Crystal record: Ag3Li3Sn2 (Pmm2)

Ag3Li3Sn2 was built from Ag3Zn3Sn2 (Pmm2; itself made from Ag3Sn by substitution) by replacing Zn by Li.

How was it computed?
We optimised the atoms and lattice with plane-wave PBE in VASP, keeping the symmetry. For comparison we relaxed it with the machine-learned potential PET-OMAD-S.

Computing times, on virtual CPUs of a shared server
Method | k-points | One run
PBE (VASP) | 8×6×6 | 4.3 min on 1 CPU
PET-OMAD-S | n/a | under 1 s on 1 CPU
One run is the wall time to compute the 8-atom cell from scratch, at fixed geometry with those k-points, plus any analysis of its bands, orbitals and charges, which differs between methods.

The cell's proportions changed by 23% as it relaxed. The density of states is a broadened average over interpolated bands, and can be 20% or more from the value at the Fermi level itself. In a related crystal, the density of states at E_F still moved on a denser k-mesh.

Where are the atoms?
{"space_group": "Pmm2 (No. 25)", "abc_angstrom": [4.772, 6.12, 5.03], "angles": [90, 90, 90], "sites": [["Li", "1c", 0.5, 0, 0.6743], ["Li", "2g", 0, 0.2505, 0.8305], ["Ag", "1b", 0, 0.5, 0.3415], ["Ag", "2h", 0.5, 0.2437, 0.1584], ["Sn", "1a", 0, 0, 0.3321], ["Sn", "1d", 0.5, 0.5, 0.6743]]}

What is known of its stability?
At 0 K, PET-OMAD-S finds no imaginary vibration in a supercell of 64 atoms.

What does the calculation predict?
Property | PBE | PET-OMAD-S
Formation energy (eV/atom) | −0.264 | −0.284
Volume per atom (Å³) | 18.37 | 17.30
Bulk modulus (GPa) | n/a | 59
Density of states at E_F (states/eV per atom) | 0.27 | n/a

It has no band gap in PBE, and the states at the Fermi level are mainly Sn p and Ag d.